Relaxed structures: Ag2HgGeSe2Te2

Films of Ag2HgGeSe2Te2 with (110) faces were cut to different thicknesses. Each has the bulk's composition, and bare surfaces. Indices refer to the conventional cell of the ordered crystal (Fmm2). The in-plane lattice was held at the bulk's, and all atoms relaxed.

Ag2HgGeSe2Te2 (Fmm2), relaxed in r2SCAN+rVV10:
{"group": "Fmm2", "cell": {"a": 8.556, "b": 8.826, "c": 12.229}, "sites": [["Ag", "8b", 0.25, 0.25, 0.0019], ["Ge", "4a", 0, 0, 0.7287], ["Hg", "4a", 0, 0, 0.2398], ["Se", "8d", 0.2279, 0, 0.6147], ["Te", "8c", 0, 0.2306, 0.8607]]}

The (110) surface of Ag2HgGeSe2Te2 (Fmm2), 6.1 Å film, relaxed in r2SCAN (doubtful: the cells may differ in a second way, such as a distortion that only some of them made, so their differences needn't come from the stated change):
16
Lattice="6.1858 0 0 0 12.3162 0 0 0 18.9262" pbc="T T F"
Te 4.369 7.864 6.355
Se 1.772 10.81 6.413
Ge 2.978 9.405 7.771
Ag 6.09 11.496 7.878
Ag 6.006 7.002 8.248
Hg 3.054 3.288 8.907
Te 0.941 1.686 9.184
Se 4.099 10.975 9.388
Se 4.958 4.817 9.538
Te 1.931 7.844 9.742
Hg 6.003 9.446 10.019
Ag 3.051 0.844 10.678
Ag 2.968 5.337 11.048
Ge 6.079 3.247 11.155
Se 1.099 4.652 12.513
Te 4.688 1.706 12.572

The (110) surface of Ag2HgGeSe2Te2 (Fmm2), 6.1 Å film, relaxed in PBEsol (doubtful: the cells may differ in a second way, such as a distortion that only some of them made, so their differences needn't come from the stated change):
16
Lattice="6.1334 0 0 0 12.1294 0 0 0 18.9262" pbc="T T F"
Te 4.394 7.779 6.358
Se 1.721 10.659 6.424
Ge 2.953 9.265 7.781
Ag 6.059 11.341 7.944
Ag 5.942 6.879 8.278
Hg 3.025 3.213 8.908
Te 0.916 1.61 9.202
Se 4.065 10.831 9.407
Se 4.915 4.766 9.519
Te 1.931 7.675 9.724
Hg 5.955 9.278 10.018
Ag 3.039 0.814 10.649
Ag 2.921 5.276 10.983
Ge 6.027 3.201 11.145
Se 1.126 4.594 12.502
Te 4.586 1.715 12.568

The (110) surface of Ag2HgGeSe2Te2 (Fmm2), 9.2 Å film, relaxed in r2SCAN:
24
Lattice="6.1858 0 0 0 12.3162 0 0 0 21.992" pbc="T T F"
Te 4.022 8.41 6.067
Ag 6.032 10.129 6.488
Se 1.837 11.54 6.993
Ag 5.863 7.505 7.736
Ge 3.013 9.804 8.029
Hg 3.034 3.017 9.15
Te 1.026 1.322 9.252
Te 1.676 7.918 9.409
Se 4.56 11 9.378
Se 4.839 4.69 9.563
Ag 2.945 0.062 10.996
Ge 6.038 3.057 10.996
Ag 2.945 5.909 10.996
Hg 6.038 9.404 10.996
Se 1.051 4.69 12.429
Te 4.214 7.918 12.583
Se 1.33 11 12.614
Te 4.864 1.322 12.74
Hg 2.856 3.017 12.842
Ge 2.877 9.804 13.963
Ag 0.027 7.505 14.257
Se 4.053 11.54 14.999
Ag 6.044 10.129 15.504
Te 1.868 8.41 15.925

The (110) surface of Ag2HgGeSe2Te2 (Fmm2), 9.2 Å film, relaxed in PBEsol:
24
Lattice="6.1334 0 0 0 12.1294 0 0 0 21.992" pbc="T T F"
Te 3.99 8.197 6.207
Ag 5.934 9.899 6.772
Se 1.766 11.361 7.061
Ag 5.674 7.233 7.988
Ge 2.954 9.627 8.115
Te 1.043 1.298 9.246
Hg 3.008 3.047 9.189
Se 4.505 10.91 9.412
Se 4.812 4.745 9.52
Te 1.622 7.768 9.507
Ag 2.92 0.189 10.996
Ge 5.987 3.065 10.996
Ag 2.92 5.756 10.996
Hg 5.987 9.359 10.996
Se 1.029 4.745 12.472
Te 4.218 7.768 12.485
Se 1.336 10.91 12.58
Te 4.798 1.298 12.746
Hg 2.832 3.047 12.803
Ge 2.887 9.627 13.877
Ag 0.166 7.233 14.004
Se 4.074 11.361 14.931
Ag 6.04 9.899 15.22
Te 1.85 8.197 15.785

The (110) surface of Ag2HgGeSe2Te2 (Fmm2), 9.2 Å film, relaxed in r2SCAN+rVV10:
24
Lattice="6.1467 0 0 0 12.2257 0 0 0 21.992" pbc="T T F"
Te 3.966 8.289 6.136
Ag 5.972 9.996 6.597
Se 1.799 11.455 7.023
Ag 5.743 7.373 7.87
Ge 2.974 9.726 8.065
Hg 3.019 3.033 9.157
Te 1.017 1.33 9.256
Se 4.528 10.954 9.382
Se 4.828 4.715 9.535
Te 1.652 7.855 9.455
Ag 2.927 0.115 10.996
Ge 6 3.076 10.996
Ag 2.927 5.834 10.996
Hg 6 9.382 10.996
Se 1.025 4.715 12.457
Te 4.201 7.855 12.537
Se 1.325 10.954 12.61
Te 4.836 1.33 12.736
Hg 2.834 3.033 12.835
Ge 2.879 9.726 13.927
Ag 0.11 7.373 14.122
Se 4.054 11.455 14.969
Ag 6.028 9.996 15.395
Te 1.887 8.289 15.856

The (110) surface of Ag2HgGeSe2Te2 (Fmm2), 12.3 Å film, relaxed in r2SCAN (doubtful: the cells may differ in a second way, such as a distortion that only some of them made, so their differences needn't come from the stated change):
32
Lattice="6.1858 0 0 0 12.3162 0 0 0 25.0579" pbc="T T F"
Te 3.972 7.941 6.01
Se 1.959 11.297 6.611
Ag 5.794 7.209 7.71
Ge 2.994 9.541 7.699
Ag 6.167 11.257 8.044
Hg 3.056 3.405 9.237
Te 1.017 1.705 9.263
Te 1.661 7.768 9.269
Se 4.257 10.665 9.491
Se 4.992 4.944 9.631
Ag 2.654 0.054 10.774
Hg 5.965 9.026 10.832
Ge 6.111 3.322 11.088
Ag 2.976 6.069 11.067
Te 4.518 1.599 12.26
Se 1.331 4.617 12.503
Se 1.392 10.775 12.555
Te 4.391 7.757 12.798
Ge 2.798 9.481 13.97
Ag 5.934 12.227 13.99
Hg 2.945 2.868 14.225
Ag 0.07 6.212 14.284
Se 3.918 11.102 15.427
Se 4.652 4.507 15.567
Te 1.062 1.61 15.789
Te 1.706 7.863 15.795
Hg 5.853 9.563 15.821
Ag 2.742 5.099 17.013
Ag 3.115 1.05 17.348
Ge 5.915 3.383 17.359
Se 0.765 5.139 18.447
Te 4.938 1.783 19.048

The (110) surface of Ag2HgGeSe2Te2 (Fmm2), 12.3 Å film, relaxed in PBEsol (doubtful: the cells may differ in a second way, such as a distortion that only some of them made, so their differences needn't come from the stated change):
32
Lattice="6.1334 0 0 0 12.1294 0 0 0 25.0579" pbc="T T F"
Te 3.948 7.866 6.106
Se 1.901 11.217 6.763
Ge 2.929 9.408 7.821
Ag 5.604 7.019 7.905
Ag 6.05 11.058 8.144
Te 1.012 1.545 9.239
Hg 3.029 3.277 9.265
Te 1.588 7.634 9.336
Se 4.944 4.869 9.575
Se 4.19 10.502 9.619
Ag 2.706 0.149 10.839
Ge 6.097 3.24 11.049
Ag 2.984 5.919 10.991
Hg 6.005 9.001 10.986
Te 4.519 1.555 12.325
Se 1.314 4.64 12.484
Se 1.387 10.704 12.574
Te 4.315 7.619 12.733
Ge 2.737 9.304 14.009
Hg 2.829 2.936 14.071
Ag 5.85 11.984 14.067
Ag 6.128 6.213 14.219
Se 4.644 4.437 15.439
Se 3.89 10.934 15.483
Te 1.113 1.569 15.722
Te 1.689 7.61 15.819
Hg 5.805 9.341 15.793
Ag 2.784 4.993 16.914
Ag 3.23 0.954 17.153
Ge 5.905 3.343 17.237
Se 0.8 5.153 18.295
Te 4.886 1.801 18.952

The (110) surface of Ag2HgGeSe2Te2 (Fmm2), 12.3 Å film, relaxed in r2SCAN+rVV10 (doubtful: the cells may differ in a second way, such as a distortion that only some of them made, so their differences needn't come from the stated change):
32
Lattice="6.1467 0 0 0 12.2257 0 0 0 25.0579" pbc="T T F"
Te 3.98 7.897 6.056
Se 1.958 11.242 6.675
Ge 2.994 9.479 7.749
Ag 5.723 7.104 7.811
Ag 0.002 11.172 8.136
Te 1 1.699 9.248
Hg 3.032 3.409 9.248
Te 1.674 7.693 9.298
Se 4.978 4.942 9.635
Se 4.235 10.574 9.562
Ag 2.603 0.06 10.766
Hg 5.953 8.934 10.872
Ge 6.077 3.304 11.087
Ag 2.98 6.014 11.095
Te 4.479 1.575 12.231
Se 1.334 4.585 12.515
Se 1.373 10.698 12.543
Te 4.374 7.688 12.827
Ge 2.776 9.417 13.971
Ag 5.873 12.127 13.963
Hg 2.9 2.821 14.186
Ag 0.104 6.172 14.292
Se 3.875 11.055 15.423
Se 4.618 4.461 15.496
Te 1.032 1.58 15.76
Te 1.706 7.811 15.809
Hg 5.821 9.522 15.81
Ag 2.704 5.059 16.922
Ag 3.13 0.991 17.247
Ge 5.859 3.366 17.309
Se 0.748 5.129 18.382
Te 4.873 1.784 19.002

The (110) surface of Ag2HgGeSe2Te2 (Fmm2), 15.3 Å film, relaxed in r2SCAN:
40
Lattice="6.1858 0 0 0 12.3162 0 0 0 28.1238" pbc="T T F"
Te 4.047 8.499 6.032
Ag 6.058 10.211 6.507
Se 1.872 11.617 7.021
Ag 5.885 7.556 7.687
Ge 3.03 9.84 8.023
Hg 3.093 2.973 9.237
Te 1.005 1.33 9.257
Te 1.697 7.943 9.372
Se 4.609 10.983 9.395
Se 4.919 4.671 9.512
Ag 2.914 0.02 10.892
Ag 3.081 5.987 10.9
Ge 6.178 3.158 11.004
Hg 6.031 9.332 11.005
Se 1.264 4.718 12.345
Te 4.535 1.699 12.432
Te 4.319 7.814 12.637
Se 1.526 10.868 12.659
Hg 2.871 3.268 14.062
Ag 5.964 6.097 14.062
Ge 2.871 9.47 14.062
Ag 5.964 12.246 14.062
Te 1.423 7.814 15.487
Se 4.217 10.868 15.465
Te 1.208 1.699 15.691
Se 4.479 4.718 15.779
Ge 5.75 3.158 17.12
Hg 5.897 9.332 17.119
Ag 2.828 0.02 17.231
Ag 2.661 5.987 17.223
Se 0.824 4.671 18.611
Se 1.133 10.983 18.728
Te 4.046 7.943 18.752
Te 4.738 1.33 18.867
Hg 2.65 2.973 18.887
Ge 2.712 9.84 20.101
Ag 6.043 7.556 20.437
Se 3.871 11.617 21.103
Ag 5.871 10.211 21.617
Te 1.696 8.499 22.092

The (110) surface of Ag2HgGeSe2Te2 (Fmm2), 15.3 Å film, relaxed in PBEsol:
40
Lattice="6.1334 0 0 0 12.1294 0 0 0 28.1238" pbc="T T F"
Te 3.992 8.194 6.288
Ag 5.929 9.883 6.955
Se 1.784 11.363 7.112
Ag 5.599 7.137 8.117
Ge 2.945 9.598 8.201
Te 1.016 1.186 9.166
Hg 3.1 2.87 9.278
Se 4.858 4.675 9.483
Se 4.561 10.841 9.48
Te 1.575 7.785 9.583
Ag 2.943 0.184 10.891
Ge 0.08 3.14 10.946
Ag 3.103 5.905 10.929
Hg 6.003 9.338 11.19
Te 4.514 1.774 12.439
Se 1.266 4.745 12.36
Te 4.287 7.734 12.663
Se 1.537 10.882 12.665
Ag 5.914 0.054 14.062
Hg 2.847 3.338 14.062
Ag 5.914 6.04 14.062
Ge 2.847 9.405 14.062
Te 1.407 7.734 15.461
Se 4.157 10.882 15.459
Te 1.18 1.774 15.684
Se 4.428 4.745 15.763
Hg 5.824 9.338 16.934
Ag 2.751 0.184 17.233
Ge 5.614 3.14 17.177
Ag 2.591 5.905 17.195
Te 4.119 7.785 18.541
Se 0.836 4.675 18.641
Se 1.133 10.841 18.644
Hg 2.594 2.87 18.845
Te 4.678 1.186 18.958
Ge 2.749 9.598 19.923
Ag 0.095 7.137 20.007
Se 3.91 11.363 21.012
Ag 5.899 9.883 21.169
Te 1.702 8.194 21.836

The (110) surface of Ag2HgGeSe2Te2 (Fmm2), 15.3 Å film, relaxed in r2SCAN+rVV10:
40
Lattice="6.1467 0 0 0 12.2257 0 0 0 28.1238" pbc="T T F"
Te 3.991 8.29 6.201
Ag 6.011 9.974 6.702
Se 1.834 11.474 7.067
Ag 5.715 7.311 7.973
Ge 2.988 9.724 8.119
Te 1.005 1.294 9.234
Hg 3.099 2.943 9.229
Se 4.589 10.916 9.434
Se 4.919 4.672 9.465
Te 1.651 7.889 9.511
Ag 2.936 0.105 10.898
Ag 3.149 5.966 10.897
Ge 0.038 3.164 10.979
Hg 5.998 9.352 11.112
Se 1.281 4.747 12.317
Te 4.518 1.769 12.439
Te 4.309 7.788 12.68
Se 1.54 10.884 12.67
Hg 2.853 3.339 14.062
Ag 5.926 6.012 14.062
Ge 2.853 9.447 14.062
Ag 5.926 12.224 14.062
Te 1.397 7.788 15.443
Se 4.166 10.884 15.454
Te 1.188 1.769 15.685
Se 4.426 4.747 15.807
Hg 5.855 9.352 17.011
Ge 5.668 3.164 17.145
Ag 2.771 0.105 17.226
Ag 2.557 5.966 17.227
Te 4.055 7.889 18.613
Se 0.787 4.672 18.658
Se 1.117 10.916 18.69
Te 4.702 1.294 18.89
Hg 2.607 2.943 18.895
Ge 2.719 9.724 20.004
Ag 6.138 7.311 20.15
Se 3.873 11.474 21.057
Ag 5.842 9.974 21.422
Te 1.715 8.29 21.923
